Computed properties of WSn3O8 (Pmmm)

The starting structure is that of SnO2 (P4_2/mnm), with 1/4 of the Sn replaced by W in one ordered arrangement.

VASP relaxed the cell in PBEsol, with PBE PAW potentials (O, Sn_d, W_sv), a 520 eV cutoff, Gaussian smearing of 0.1 eV.

Computing times, on virtual CPUs of a shared server
Method | k-points | One run
PBEsol (VASP) | 11×5×5 | 6 min on 2 CPUs
One run is the wall time to compute the 12-atom cell from scratch, at fixed geometry with those k-points, plus any analysis of its bands, orbitals and charges, which differs between methods.

The density of states is a broadened average over interpolated bands, and can be 20% or more from the value at the Fermi level itself. The orbitals' densities at the program's own Fermi level add up to more than the PBEsol density of states. Two such values in three are over 10% too low, and some by half. A review of the runs doubts the density of states, as the average over energy may be centred away from the program's own Fermi level.

Formation energy (eV/atom): PBEsol gives −1.741
Density of states within 0.4 eV of E_F (states/eV per atom): PBEsol gives 0.32

At 0 K, PBEsol finds it unstable, with imaginary vibration at the zone centre (down to 49i cm⁻¹).

The crystal is orthorhombic (Pmmm). Its primitive cell in extended XYZ format, in Å:
12
Lattice="3.1736 0 0 0 6.7553 0 0 0 6.8553" pbc="T T T"
O 1.587 4.689 3.428
O 1.587 2.066 3.428
O 0 0 4.774
O 0 0 2.081
O 1.587 1.438 0
O 1.587 5.318 0
O 0 3.378 1.316
O 0 3.378 5.539
Sn 1.587 0 3.428
Sn 0 0 0
Sn 0 3.378 3.428
W 1.587 3.378 0